Relaxed structures from a DFT study of interstitial Ru in TiO2 (P42/mnm)

They can include metastable forms and reference structures, such as a clean host or a free molecule. Learned potentials proposed many of the starting structures, and made any amorphous part.

A periodic cell (O52RuTi26, charge +6, atomic moments summing to 1.9 μB), relaxed in r2SCAN:
79
Lattice="9.1927 0 -2.9531 0 4.5963 -8.8593 4.5963 9.1927 0" pbc="T T T"
O 8.261 5.504 -10.352
Ti 11.486 11.526 -10.363
Ti 6.913 6.922 -10.344
O 10.069 8.32 -10.325
O 8.28 10.115 -10.33
O 10.105 12.922 -10.298
Ti 9.157 4.576 -8.921
Ti 4.675 4.689 -8.856
O 7.804 7.829 -8.881
Ti 4.489 9.161 -8.919
O 5.992 10.614 -8.871
O 10.543 10.631 -8.856
O 12.352 12.395 -8.864
Ti 4.627 13.779 -8.856
O 1.406 5.947 -8.827
O 10.519 6.026 -8.818
O 5.992 6.067 -8.816
O 3.192 7.781 -8.829
Ti 9.147 9.263 -8.842
O 7.837 12.392 -8.806
Ti 11.497 11.35 -7.455
O 0.87 3.698 -7.359
O 3.643 5.473 -7.401
Ti 11.463 7.02 -7.401
Ti 6.83 7.183 -7.428
O 5.46 8.387 -7.407
O 10.101 8.361 -7.372
O 3.63 10.103 -7.405
O 8.268 10.084 -7.364
O 12.857 10.076 -7.378
Ti 6.839 11.453 -7.413
O 8.071 5.424 -7.276
Ti 2.206 6.898 -7.349
O 5.754 3.893 -7.199
Ti 4.489 9.264 -5.95
O 3.218 3.117 -5.883
O 8.067 3.099 -5.899
Ti 10.19 4.246 -5.911
Ti 4.242 4.605 -5.887
Ru 7.086 4.692 -5.894
O 10.558 6.009 -5.903
O 5.882 6.189 -5.899
O 3.188 7.784 -5.919
O 7.825 7.829 -5.9
Ti 9.222 9.256 -5.903
O 5.972 10.541 -5.934
O 10.575 10.677 -5.898
O 0.896 3.565 -4.639
O 5.754 3.895 -4.605
Ti 2.272 2.093 -4.451
O 8.072 5.431 -4.522
Ti 6.938 2.154 -4.362
O 3.641 5.493 -4.398
Ti 11.488 6.968 -4.395
Ti 6.881 7.195 -4.366
O 10.129 8.347 -4.442
O 5.481 8.371 -4.443
O 8.316 10.098 -4.383
O 12.882 10.062 -4.415
O 10.093 3.573 -4.215
O 5.985 1.432 -2.954
O 10.524 6.036 -3.005
O 6.012 6.079 -2.969
O 3.191 7.8 -2.965
O 1.389 1.365 -2.918
O 7.757 3.226 -2.95
O 2.809 3.393 -2.949
Ti 9.205 4.588 -2.878
Ti 4.706 4.805 -2.927
O 7.843 7.839 -2.92
O 12.379 7.799 -2.946
Ti 4.595 9.151 -2.917
Ti 9.268 9.154 -2.936
O 5.419 3.701 -1.534
O 3.713 5.553 -1.507
O 5.498 8.295 -1.471
O 3.772 0.934 -1.449
Ti 2.359 2.184 -1.405
Ti 6.949 6.942 -1.383

A periodic cell (O52RuTi26, charge +6, net moment 2 μB), relaxed in HSE06:
79
Lattice="9.1927 0 -2.9531 0 4.5963 -8.8593 4.5963 9.1927 0" pbc="T T T"
O 10.31 13.067 -10.468
O 8.146 5.486 -10.316
Ti 6.936 7.178 -10.303
O 10.156 8.348 -10.329
O 8.304 9.994 -10.31
Ti 11.558 11.287 -10.298
Ti 4.99 4.659 -8.912
Ti 9.192 4.758 -8.855
O 10.571 6.045 -8.896
O 5.983 6.125 -8.853
O 1.298 6.17 -8.865
O 3.25 7.77 -8.862
O 7.901 12.207 -8.861
O 12.441 12.344 -8.895
Ru 2.063 4.494 -8.839
O 7.865 7.812 -8.826
Ti 9.33 9.105 -8.789
Ti 4.587 9.164 -8.83
O 5.981 10.578 -8.838
O 10.586 10.625 -8.823
O 3.47 5.318 -7.59
O 1.203 3.802 -7.464
O 5.562 3.782 -7.378
O 8.302 5.499 -7.428
O 5.546 8.346 -7.366
Ti 11.565 11.563 -7.442
Ti 6.937 6.982 -7.295
Ti 2.312 7.067 -7.315
O 10.178 8.309 -7.335
O 3.686 9.998 -7.344
O 8.351 9.987 -7.331
O 12.901 10.073 -7.334
Ti 7.015 11.182 -7.324
O 3.22 3.122 -5.92
O 7.83 3.213 -5.925
Ti 4.482 4.511 -5.928
Ti 9.171 4.637 -5.939
O 10.573 6.021 -5.923
O 5.951 6.057 -5.939
O 3.271 7.745 -5.886
O 7.822 7.745 -5.854
O 5.985 10.583 -5.879
O 10.577 10.668 -5.913
Ti 4.688 9.109 -5.842
Ti 9.387 9.262 -5.792
Ti 6.852 2.495 -4.49
O 0.902 3.738 -4.474
O 5.453 3.746 -4.485
O 10.122 3.773 -4.457
O 3.664 5.455 -4.466
Ti 6.836 6.873 -4.496
Ti 2.192 2.346 -4.416
O 8.278 5.467 -4.446
Ti 11.479 6.748 -4.438
Ti 2.362 6.915 -4.362
O 5.495 8.323 -4.35
O 8.287 10.025 -4.413
O 12.706 10.054 -4.425
O 10.255 8.407 -4.286
O 3.228 3.155 -2.976
O 7.807 3.242 -2.978
Ti 4.544 4.649 -2.979
Ti 9.178 4.651 -2.997
O 5.95 5.981 -2.959
O 1.365 1.457 -2.915
O 6.013 1.488 -2.93
O 10.549 5.994 -2.937
O 12.457 7.585 -2.949
O 3.25 7.732 -2.906
O 7.819 7.682 -2.931
Ti 8.916 9.105 -2.948
Ti 4.518 9.311 -2.938
Ti 11.945 9.327 -2.911
Ti 2.285 2.509 -1.521
O 5.508 3.77 -1.488
O 3.652 5.415 -1.48
Ti 6.932 6.584 -1.503
O 5.809 8.407 -1.378
O 3.497 0.704 -1.302

A periodic cell (O52RuTi26, charge +5, net moment 3 μB), relaxed in HSE06:
79
Lattice="9.1927 0 -2.9531 0 4.5963 -8.8593 4.5963 9.1927 0" pbc="T T T"
O 8.288 5.521 -10.353
O 8.28 10.062 -10.369
O 10.069 12.967 -10.37
Ti 6.915 6.913 -10.298
O 10.101 8.33 -10.328
Ti 11.465 11.609 -10.316
Ti 9.17 4.739 -8.906
O 1.384 6.056 -8.865
O 10.573 6.054 -8.855
O 3.211 7.786 -8.863
Ti 9.179 9.218 -8.87
O 5.999 10.626 -8.894
O 10.563 10.651 -8.899
O 7.779 12.39 -8.888
O 12.343 12.42 -8.911
Ti 4.585 4.51 -8.831
O 6.009 6.025 -8.831
O 7.789 7.793 -8.842
Ti 4.668 9.097 -8.824
Ti 11.451 7.031 -7.452
O 5.47 3.729 -7.388
O 0.9 3.764 -7.393
O 3.663 5.487 -7.395
O 8.283 5.477 -7.371
Ti 2.36 6.849 -7.411
Ti 6.883 6.835 -7.427
O 10.071 8.383 -7.374
O 3.647 10.093 -7.44
O 8.252 10.113 -7.413
O 12.841 10.141 -7.403
Ti 11.44 11.529 -7.447
Ti 6.799 11.592 -7.378
O 5.515 8.351 -7.349
Ti 9.179 4.403 -6.008
Ti 4.489 9.346 -5.963
Ti 9.163 9.439 -5.989
O 3.18 3.193 -5.923
O 7.794 3.167 -5.927
Ti 4.479 4.606 -5.873
O 5.907 6.055 -5.949
O 3.162 7.817 -5.893
O 5.95 10.656 -5.927
O 10.55 10.68 -5.923
O 10.406 6.162 -5.748
O 7.946 7.683 -5.745
Ti 2.265 2.278 -4.452
O 0.902 3.734 -4.468
Ti 11.905 6.92 -4.452
O 5.445 8.397 -4.454
Ti 6.878 2.324 -4.444
O 5.496 3.743 -4.45
O 10.099 3.731 -4.444
O 8.143 5.365 -4.439
O 3.656 5.49 -4.414
Ti 6.445 6.927 -4.433
Ru 9.183 6.923 -4.442
O 10.213 8.484 -4.443
O 8.254 10.115 -4.439
O 12.857 10.103 -4.434
O 10.41 6.165 -3.134
O 7.948 7.682 -3.137
O 1.365 1.467 -2.965
O 5.964 1.488 -2.956
O 3.201 3.187 -2.965
O 7.804 3.166 -2.961
Ti 4.583 4.509 -2.985
O 3.244 7.797 -3.012
Ti 9.191 4.408 -2.894
O 5.918 6.051 -2.918
O 12.446 7.791 -2.933
Ti 4.583 9.337 -2.943
Ti 9.174 9.443 -2.876
O 3.663 0.919 -1.463
Ti 2.3 2.378 -1.478
O 5.512 3.707 -1.481
O 3.717 5.45 -1.477
O 5.502 8.358 -1.517
Ti 6.909 6.81 -1.431
Ti 0.086 0.045 -0.056

A periodic cell (O52RuTi26, charge +4, net moment 2 μB), relaxed in HSE06:
79
Lattice="9.1927 0 -2.9531 0 4.5963 -8.8593 4.5963 9.1927 0" pbc="T T T"
Ti 6.905 7.01 -10.391
O 10.143 12.912 -10.37
O 8.245 5.474 -10.289
O 10.116 8.35 -10.317
O 8.272 10.038 -10.34
Ti 11.486 11.378 -10.269
Ru 2.3 4.595 -8.851
Ti 4.996 4.617 -8.868
O 10.614 6.038 -8.875
O 6.044 6.062 -8.852
O 1.281 6.177 -8.853
O 3.213 7.8 -8.853
O 7.824 7.812 -8.858
Ti 4.597 9.192 -8.854
O 5.982 10.586 -8.851
O 7.917 12.209 -8.851
O 12.409 12.345 -8.872
Ti 9.301 4.695 -8.836
Ti 9.222 9.122 -8.811
O 10.595 10.605 -8.822
O 1.007 3.81 -7.52
O 3.583 5.392 -7.523
O 8.326 5.502 -7.416
Ti 6.945 6.966 -7.356
O 5.522 8.328 -7.373
O 10.113 8.304 -7.363
O 3.696 10.056 -7.365
Ti 11.589 11.51 -7.397
O 5.562 3.732 -7.341
Ti 2.305 7.1 -7.307
O 8.286 10.027 -7.346
O 12.929 10.08 -7.339
Ti 6.924 11.277 -7.327
O 3.191 3.159 -5.924
O 7.805 3.193 -5.896
Ti 4.563 4.54 -5.884
Ti 9.095 4.559 -5.944
O 5.973 6.034 -5.937
O 10.593 6.016 -5.917
O 3.237 7.799 -5.883
O 7.796 7.772 -5.882
Ti 4.625 9.152 -5.896
Ti 9.294 9.231 -5.854
O 5.984 10.596 -5.879
O 10.585 10.595 -5.903
O 5.461 3.71 -4.461
O 10.103 3.763 -4.452
Ti 6.868 6.901 -4.504
O 12.829 10.056 -4.459
Ti 2.304 2.304 -4.428
Ti 6.801 2.279 -4.4
O 0.905 3.716 -4.443
O 3.694 5.48 -4.445
O 8.276 5.486 -4.436
Ti 11.446 6.826 -4.446
O 5.504 8.309 -4.401
O 10.063 8.287 -4.383
O 8.29 10.075 -4.404
Ti 2.331 6.891 -4.341
O 3.214 3.195 -2.966
O 7.795 3.185 -2.978
Ti 9.169 4.672 -2.985
O 5.961 5.991 -2.962
Ti 9.088 9.097 -2.965
Ti 4.644 9.259 -2.962
O 1.409 1.437 -2.92
O 5.979 1.444 -2.927
Ti 4.574 4.637 -2.948
O 10.564 5.978 -2.94
O 12.345 7.728 -2.947
O 3.222 7.753 -2.908
O 7.774 7.751 -2.923
Ti 13.394 9.172 -2.931
Ti 2.269 2.512 -1.521
O 5.501 3.733 -1.481
O 3.674 5.462 -1.474
Ti 6.889 6.689 -1.535
O 3.593 0.787 -1.325
O 5.615 8.399 -1.321

A periodic cell (O52RuTi26, charge +3, net moment 1 μB), relaxed in HSE06:
79
Lattice="9.1927 0 -2.9531 0 4.5963 -8.8593 4.5963 9.1927 0" pbc="T T T"
Ti 6.882 6.99 -10.381
O 8.282 10.028 -10.36
O 10.166 12.92 -10.384
O 8.243 5.476 -10.29
O 10.128 8.366 -10.315
Ti 11.518 11.392 -10.293
Ru 2.31 4.605 -8.861
Ti 4.952 4.552 -8.871
O 6.022 6.034 -8.856
O 10.609 6.037 -8.87
O 1.216 6.261 -8.862
O 3.231 7.79 -8.862
O 7.815 7.802 -8.865
Ti 4.599 9.187 -8.859
O 5.99 10.606 -8.861
O 7.999 12.142 -8.86
O 12.441 12.362 -8.876
Ti 9.265 4.666 -8.826
Ti 9.217 9.143 -8.835
O 10.605 10.62 -8.84
O 1.038 3.815 -7.512
O 3.581 5.39 -7.51
O 8.33 5.497 -7.417
Ti 6.941 6.941 -7.362
Ti 2.284 7.017 -7.353
O 5.526 8.321 -7.383
O 10.119 8.313 -7.379
O 8.291 10.024 -7.352
O 3.716 10.069 -7.377
O 12.938 10.081 -7.351
Ti 6.938 11.36 -7.369
Ti 11.608 11.492 -7.399
O 5.582 3.735 -7.344
O 3.21 3.171 -5.92
O 7.817 3.195 -5.899
Ti 4.581 4.56 -5.885
Ti 9.146 4.572 -5.919
O 5.979 6.027 -5.934
O 10.606 6.03 -5.921
O 3.228 7.804 -5.907
O 7.805 7.77 -5.895
Ti 4.647 9.148 -5.909
Ti 9.262 9.235 -5.891
O 6.01 10.596 -5.897
O 10.596 10.605 -5.919
O 5.476 3.717 -4.464
O 10.119 3.776 -4.465
O 3.712 5.493 -4.45
Ti 6.894 6.884 -4.477
Ti 11.463 6.855 -4.455
O 12.829 10.063 -4.474
Ti 2.309 2.316 -4.438
Ti 6.813 2.3 -4.423
O 0.913 3.719 -4.445
O 8.291 5.486 -4.436
Ti 2.333 6.917 -4.389
O 5.508 8.305 -4.413
O 10.08 8.302 -4.399
O 8.307 10.081 -4.417
O 3.209 3.205 -2.963
O 7.805 3.177 -2.975
Ti 9.197 4.635 -2.978
O 5.99 5.995 -2.959
O 12.387 7.765 -2.958
Ti 9.135 9.128 -2.991
Ti 4.654 9.235 -2.971
O 1.411 1.434 -2.939
O 5.973 1.44 -2.941
Ti 4.572 4.654 -2.947
O 10.595 5.995 -2.949
O 3.239 7.769 -2.927
O 7.8 7.762 -2.946
Ti 13.452 9.237 -2.945
Ti 2.279 2.429 -1.503
O 5.503 3.731 -1.485
O 3.694 5.479 -1.478
Ti 6.938 6.759 -1.508
O 3.581 0.795 -1.352
O 5.634 8.413 -1.353

A periodic cell (O52RuTi26, charge +2), relaxed in HSE06:
79
Lattice="9.1927 0 -2.9531 0 4.5963 -8.8593 4.5963 9.1927 0" pbc="T T T"
Ti 6.884 6.984 -10.361
O 8.287 10.045 -10.355
O 10.183 12.912 -10.389
O 8.222 5.47 -10.284
O 10.126 8.371 -10.311
Ti 11.519 11.392 -10.316
Ti 4.943 4.521 -8.867
Ru 2.317 4.681 -8.86
O 6.029 6.035 -8.852
O 10.603 6.025 -8.863
O 1.131 6.286 -8.864
O 3.226 7.767 -8.863
O 7.813 7.802 -8.864
Ti 4.596 9.184 -8.859
Ti 9.215 9.176 -8.862
O 5.987 10.628 -8.86
O 8.003 12.205 -8.859
O 12.45 12.352 -8.879
Ti 9.233 4.622 -8.828
O 10.604 10.627 -8.841
O 1.004 3.826 -7.487
O 3.654 5.416 -7.458
O 8.321 5.497 -7.407
Ti 2.295 6.914 -7.391
Ti 6.95 6.924 -7.366
O 5.524 8.32 -7.387
O 10.117 8.318 -7.381
O 8.291 10.045 -7.361
O 3.71 10.06 -7.38
O 12.933 10.077 -7.366
Ti 6.917 11.403 -7.36
Ti 11.605 11.465 -7.381
O 5.596 3.735 -7.335
O 3.212 3.184 -5.917
O 7.815 3.185 -5.892
Ti 4.6 4.593 -5.882
Ti 9.179 4.588 -5.893
O 5.989 6.028 -5.923
O 10.597 6.031 -5.926
O 3.223 7.791 -5.91
O 7.813 7.774 -5.896
Ti 4.639 9.135 -5.912
Ti 9.231 9.222 -5.912
O 6.005 10.61 -5.908
O 10.596 10.614 -5.92
O 10.121 3.777 -4.466
Ti 11.452 6.865 -4.466
O 12.812 10.053 -4.482
Ti 2.312 2.322 -4.425
Ti 6.825 2.322 -4.431
O 0.909 3.715 -4.438
O 5.483 3.718 -4.442
O 3.71 5.495 -4.442
O 8.293 5.486 -4.431
Ti 2.318 6.932 -4.437
Ti 6.921 6.874 -4.443
O 5.511 8.303 -4.421
O 10.091 8.301 -4.417
O 8.307 10.082 -4.426
O 1.405 1.421 -2.951
O 3.206 3.198 -2.961
O 7.809 3.175 -2.967
Ti 9.232 4.585 -2.964
O 10.595 5.996 -2.954
O 12.382 7.751 -2.962
Ti 4.641 9.193 -2.963
Ti 9.175 9.172 -2.993
O 5.968 1.437 -2.94
Ti 4.542 4.627 -2.946
O 5.991 6.012 -2.948
O 3.236 7.763 -2.936
O 7.805 7.775 -2.946
Ti 13.455 9.241 -2.946
Ti 2.293 2.32 -1.477
O 5.503 3.733 -1.481
O 3.69 5.473 -1.473
Ti 6.928 6.789 -1.506
O 3.653 0.822 -1.403
O 5.603 8.426 -1.378

A periodic cell (O52RuTi26, charge +1, net moment 1 μB), relaxed in HSE06:
79
Lattice="9.1927 0 -2.9531 0 4.5963 -8.8593 4.5963 9.1927 0" pbc="T T T"
Ti 6.875 6.987 -10.358
O 8.285 10.045 -10.356
O 10.186 12.916 -10.396
O 8.217 5.47 -10.282
O 10.123 8.372 -10.312
Ti 11.517 11.384 -10.321
Ti 4.939 4.523 -8.876
Ru 2.317 4.676 -8.857
O 6.033 6.037 -8.86
O 10.6 6.017 -8.862
O 3.224 7.773 -8.851
O 7.817 7.805 -8.864
Ti 4.603 9.194 -8.853
Ti 9.21 9.171 -8.868
O 5.988 10.622 -8.874
O 8.013 12.203 -8.886
O 12.451 12.346 -8.883
Ti 9.251 4.632 -8.832
O 1.132 6.281 -8.849
O 10.603 10.628 -8.84
O 1.003 3.833 -7.488
O 3.661 5.429 -7.473
O 8.314 5.501 -7.407
Ti 2.304 6.918 -7.413
Ti 6.954 6.921 -7.351
O 5.516 8.307 -7.394
O 10.12 8.315 -7.385
O 8.299 10.046 -7.36
O 3.694 10.052 -7.39
O 12.933 10.082 -7.365
Ti 11.614 11.472 -7.387
O 5.608 3.747 -7.347
Ti 6.944 11.418 -7.32
O 3.246 3.224 -5.999
O 5.961 10.583 -5.987
O 7.817 3.186 -5.892
Ti 4.596 4.582 -5.892
Ti 9.191 4.585 -5.907
O 5.993 6.037 -5.926
O 10.594 6.024 -5.925
O 3.217 7.79 -5.909
O 7.819 7.78 -5.901
Ti 4.664 9.144 -5.91
Ti 9.237 9.21 -5.913
O 10.598 10.614 -5.923
O 10.116 3.778 -4.465
Ti 2.336 6.94 -4.45
Ti 11.462 6.859 -4.479
O 12.801 10.042 -4.474
Ti 2.315 2.301 -4.438
Ti 6.82 2.314 -4.431
O 0.896 3.726 -4.435
O 5.482 3.715 -4.445
O 3.707 5.49 -4.444
O 8.288 5.489 -4.43
Ti 6.918 6.863 -4.425
O 5.515 8.311 -4.421
O 10.099 8.299 -4.421
O 8.319 10.076 -4.431
O 7.81 3.177 -2.971
Ti 9.222 4.589 -2.968
O 6.001 6.021 -2.954
O 10.588 5.995 -2.955
O 7.808 7.786 -2.956
O 12.379 7.75 -2.958
Ti 4.659 9.222 -2.955
Ti 9.158 9.156 -2.998
O 1.371 1.387 -2.87
O 5.965 1.447 -2.94
O 3.241 3.225 -2.881
Ti 4.519 4.602 -2.947
O 3.228 7.753 -2.937
Ti 13.456 9.238 -2.937
Ti 2.293 2.327 -1.503
O 5.517 3.742 -1.475
O 3.7 5.488 -1.466
Ti 6.904 6.784 -1.478
O 3.65 0.815 -1.403
O 5.598 8.412 -1.363

A periodic cell (O52RuTi26), relaxed in HSE06:
79
Lattice="9.1927 0 -2.9531 0 4.5963 -8.8593 4.5963 9.1927 0" pbc="T T T"
O 10.172 12.829 -10.592
O 8.269 5.488 -10.353
Ti 11.574 11.368 -10.378
Ti 6.916 6.888 -10.326
O 10.082 8.42 -10.325
O 8.278 10.144 -10.338
Ti 5.284 4.142 -8.864
Ti 9.2 4.612 -8.85
Ru 3.291 5.377 -8.855
O 6.108 5.936 -8.86
O 1.209 6.138 -8.855
O 3.298 7.592 -8.859
O 7.789 7.831 -8.861
Ti 4.671 9.17 -8.89
Ti 9.152 9.246 -8.853
O 6.01 10.632 -8.866
O 10.531 10.745 -8.856
O 7.887 12.522 -8.855
O 12.27 12.476 -8.871
O 10.458 6.096 -8.794
O 0.899 3.752 -7.382
O 8.279 5.498 -7.354
Ti 6.929 6.884 -7.371
Ti 11.493 6.924 -7.356
O 5.496 8.282 -7.38
O 10.087 8.37 -7.411
O 3.689 10.041 -7.396
O 8.286 10.146 -7.403
O 12.893 10.085 -7.413
Ti 6.892 11.512 -7.376
Ti 2.172 6.957 -7.327
Ti 11.591 11.405 -7.314
O 5.576 3.651 -7.13
O 3.498 5.576 -6.911
O 5.972 10.626 -5.957
O 3.178 3.18 -5.888
O 7.84 3.171 -5.873
Ti 9.181 4.604 -5.916
O 6.006 6.024 -5.903
O 10.586 6.018 -5.911
O 7.796 7.801 -5.92
O 3.151 7.866 -5.855
Ti 4.618 9.102 -5.9
Ti 9.208 9.192 -5.932
O 10.628 10.594 -5.88
Ti 4.579 4.639 -5.848
Ti 2.299 2.284 -4.482
O 0.853 3.723 -4.466
O 10.096 8.298 -4.522
O 8.278 10.107 -4.527
Ti 6.843 2.347 -4.396
O 10.078 3.79 -4.427
O 8.268 5.501 -4.44
Ti 6.891 6.903 -4.443
Ti 11.457 6.909 -4.442
O 5.495 8.316 -4.434
O 12.861 10.063 -4.433
O 5.495 3.716 -4.327
O 3.701 5.543 -4.342
O 6.016 1.426 -2.952
O 1.266 1.479 -3.019
O 3.112 3.271 -3.015
Ti 9.149 4.633 -2.964
O 10.604 5.996 -2.982
O 12.426 7.748 -2.979
O 7.8 7.76 -2.997
Ti 9.171 9.216 -3.016
O 7.818 3.205 -2.938
Ti 4.501 4.574 -2.931
O 5.983 6.046 -2.926
O 3.191 7.796 -2.948
Ti 4.6 9.218 -2.902
Ti 13.709 9.195 -2.944
O 3.505 0.967 -1.946
Ti 2.176 2.34 -1.536
O 5.497 3.691 -1.461
Ti 6.879 6.902 -1.542
O 5.527 8.365 -1.48
O 3.684 5.448 -1.421

A periodic cell (O52RuTi26, charge +1, net moment 1 μB), relaxed in HSE06:
79
Lattice="9.1927 0 -2.9531 0 4.5963 -8.8593 4.5963 9.1927 0" pbc="T T T"
O 10.179 12.828 -10.61
O 8.268 5.489 -10.355
Ti 11.581 11.352 -10.389
Ti 6.912 6.886 -10.323
O 10.086 8.43 -10.318
O 8.272 10.145 -10.343
Ti 5.324 4.085 -8.864
Ti 9.195 4.605 -8.854
Ru 3.325 5.33 -8.855
O 6.111 5.914 -8.861
O 1.217 6.138 -8.854
O 3.287 7.553 -8.858
O 7.778 7.83 -8.864
Ti 4.682 9.166 -8.89
O 6.008 10.629 -8.865
O 10.513 10.775 -8.854
O 7.924 12.515 -8.854
O 12.249 12.492 -8.872
O 10.462 6.094 -8.799
Ti 9.141 9.257 -8.847
O 0.904 3.753 -7.385
O 8.282 5.502 -7.352
Ti 6.923 6.877 -7.378
Ti 11.49 6.926 -7.355
O 5.493 8.277 -7.383
O 10.081 8.377 -7.413
O 3.689 10.033 -7.395
O 8.282 10.145 -7.397
O 12.899 10.084 -7.414
Ti 6.868 11.504 -7.363
Ti 2.144 6.981 -7.314
Ti 11.6 11.392 -7.307
O 5.585 3.65 -7.111
O 3.511 5.598 -6.956
O 5.976 10.627 -5.955
O 3.172 3.198 -5.892
O 7.841 3.169 -5.868
Ti 9.177 4.603 -5.93
O 5.996 6.026 -5.901
O 10.584 6.024 -5.91
O 7.793 7.8 -5.921
O 3.145 7.869 -5.856
Ti 4.616 9.093 -5.899
Ti 9.205 9.2 -5.936
O 10.63 10.591 -5.877
Ti 4.602 4.63 -5.836
Ti 2.314 2.29 -4.472
O 0.847 3.721 -4.467
Ti 6.906 6.915 -4.45
O 10.087 8.304 -4.506
O 8.278 10.109 -4.513
Ti 6.855 2.342 -4.394
O 10.08 3.798 -4.429
O 3.697 5.541 -4.357
O 8.266 5.508 -4.437
Ti 11.46 6.9 -4.444
O 5.494 8.314 -4.434
O 12.859 10.061 -4.435
O 5.486 3.721 -4.34
O 6.005 1.425 -2.956
O 1.274 1.476 -3.014
O 3.105 3.281 -3.015
Ti 9.131 4.647 -2.963
O 10.602 5.994 -2.983
O 12.432 7.742 -2.978
O 7.79 7.784 -2.988
Ti 9.194 9.208 -3.025
O 7.814 3.204 -2.939
Ti 4.497 4.587 -2.933
O 5.982 6.049 -2.927
O 3.191 7.794 -2.946
Ti 4.61 9.209 -2.903
Ti 13.694 9.199 -2.946
O 3.524 0.999 -1.899
Ti 2.148 2.365 -1.547
O 5.49 3.689 -1.465
Ti 6.864 6.899 -1.549
O 5.536 8.37 -1.474
O 3.682 5.443 -1.421

A periodic cell (O52RuTi26, charge +6, net moment 2 μB), relaxed in DD-RSH-CAM:
79
Lattice="9.1927 0 -2.9531 0 4.5963 -8.8593 4.5963 9.1927 0" pbc="T T T"
O 10.307 13.069 -10.464
O 8.15 5.485 -10.32
Ti 6.934 7.182 -10.304
O 10.146 8.337 -10.327
O 8.305 10.002 -10.307
Ti 11.556 11.289 -10.298
Ru 2.151 4.528 -8.908
Ti 5.012 4.67 -8.9
O 10.576 6.025 -8.909
O 6.004 6.128 -8.854
O 1.347 6.172 -8.876
O 3.237 7.79 -8.864
O 7.885 12.203 -8.865
O 12.424 12.351 -8.892
Ti 9.156 4.767 -8.831
O 7.856 7.821 -8.825
Ti 9.329 9.104 -8.796
Ti 4.583 9.164 -8.829
O 5.993 10.571 -8.826
O 10.599 10.612 -8.823
O 3.516 5.328 -7.576
O 1.198 3.772 -7.457
O 5.559 3.772 -7.382
O 8.302 5.513 -7.414
O 5.53 8.341 -7.36
Ti 11.568 11.546 -7.431
Ti 6.924 7.002 -7.292
Ti 2.307 7.059 -7.323
O 10.168 8.298 -7.338
O 3.695 10.009 -7.342
O 8.369 9.983 -7.328
O 12.912 10.073 -7.326
Ti 7.026 11.163 -7.317
O 3.183 3.138 -5.942
O 7.819 3.22 -5.924
Ti 4.477 4.529 -5.943
Ti 9.168 4.642 -5.924
O 10.583 6.013 -5.918
O 5.954 6.054 -5.939
O 3.25 7.753 -5.885
O 6.001 10.566 -5.875
O 10.584 10.668 -5.914
O 7.807 7.752 -5.849
Ti 4.666 9.117 -5.834
Ti 9.388 9.263 -5.795
Ti 6.849 2.503 -4.496
O 0.882 3.739 -4.471
O 5.439 3.741 -4.489
O 10.109 3.779 -4.453
O 3.674 5.458 -4.467
Ti 6.827 6.871 -4.491
Ti 2.177 2.351 -4.416
O 8.281 5.472 -4.442
Ti 11.493 6.74 -4.439
Ti 2.353 6.91 -4.368
O 8.306 10.024 -4.407
O 12.703 10.054 -4.423
O 5.481 8.316 -4.35
O 10.246 8.404 -4.285
O 3.211 3.17 -2.983
O 7.798 3.252 -2.978
Ti 4.547 4.636 -2.987
Ti 9.17 4.663 -2.982
O 5.959 5.966 -2.96
Ti 8.931 9.074 -2.959
O 1.369 1.461 -2.915
O 6.041 1.485 -2.933
O 10.56 5.983 -2.934
O 12.439 7.594 -2.941
O 3.238 7.73 -2.908
O 7.808 7.676 -2.932
Ti 4.529 9.29 -2.923
Ti 11.955 9.334 -2.912
Ti 2.265 2.531 -1.526
O 5.503 3.764 -1.484
O 3.666 5.424 -1.48
Ti 6.914 6.592 -1.5
O 5.79 8.379 -1.39
O 3.517 0.701 -1.314

A periodic cell (O52RuTi26, charge +5, net moment 3 μB), relaxed in DD-RSH-CAM:
79
Lattice="9.1927 0 -2.9531 0 4.5963 -8.8593 4.5963 9.1927 0" pbc="T T T"
O 8.279 10.061 -10.367
O 10.066 12.969 -10.37
O 8.294 5.522 -10.349
Ti 6.913 6.915 -10.294
O 10.094 8.328 -10.33
Ti 11.47 11.618 -10.313
Ti 9.184 4.734 -8.908
O 1.393 6.055 -8.863
O 10.577 6.054 -8.85
O 3.203 7.785 -8.861
Ti 9.178 9.218 -8.871
O 6.004 10.621 -8.889
O 10.568 10.654 -8.904
O 7.775 12.388 -8.892
O 12.338 12.42 -8.908
Ti 4.571 4.515 -8.834
O 6.015 6.023 -8.834
O 7.786 7.788 -8.839
Ti 4.661 9.094 -8.825
Ti 11.464 7.038 -7.46
O 5.463 3.729 -7.394
O 0.899 3.762 -7.394
O 3.666 5.488 -7.395
O 8.288 5.474 -7.373
Ti 6.88 6.826 -7.432
Ti 2.355 6.852 -7.407
O 5.504 8.348 -7.35
O 10.074 8.382 -7.376
O 3.657 10.094 -7.439
O 8.261 10.114 -7.413
O 12.846 10.143 -7.404
Ti 11.441 11.526 -7.45
Ti 6.804 11.588 -7.382
Ti 9.163 4.396 -6.001
Ti 4.499 9.349 -5.962
Ti 9.171 9.446 -5.988
O 3.172 3.197 -5.925
O 7.784 3.167 -5.927
Ti 4.485 4.603 -5.883
O 5.915 6.056 -5.945
O 3.158 7.822 -5.9
O 5.957 10.658 -5.928
O 10.557 10.681 -5.924
O 10.414 6.169 -5.739
O 7.938 7.68 -5.741
Ti 2.269 2.289 -4.454
O 0.895 3.734 -4.462
Ti 11.919 6.912 -4.45
O 5.432 8.398 -4.452
Ti 6.878 2.324 -4.443
O 5.488 3.737 -4.45
O 10.089 3.722 -4.442
O 8.162 5.363 -4.438
O 3.668 5.484 -4.415
Ti 6.441 6.938 -4.432
Ru 9.173 6.926 -4.441
O 10.193 8.482 -4.444
O 8.264 10.126 -4.44
O 12.865 10.111 -4.433
O 10.416 6.169 -3.145
O 7.939 7.68 -3.139
O 1.372 1.468 -2.968
O 5.972 1.487 -2.955
O 3.191 3.188 -2.962
O 7.795 3.165 -2.959
Ti 4.582 4.508 -2.986
O 3.235 7.796 -3.01
Ti 9.179 4.398 -2.894
O 5.927 6.051 -2.921
O 12.439 7.791 -2.936
Ti 4.582 9.338 -2.941
Ti 9.187 9.45 -2.882
O 3.669 0.921 -1.468
Ti 2.296 2.366 -1.477
O 5.507 3.704 -1.479
O 3.73 5.449 -1.478
O 5.492 8.365 -1.515
Ti 6.896 6.804 -1.425
Ti 0.081 0.05 -0.046
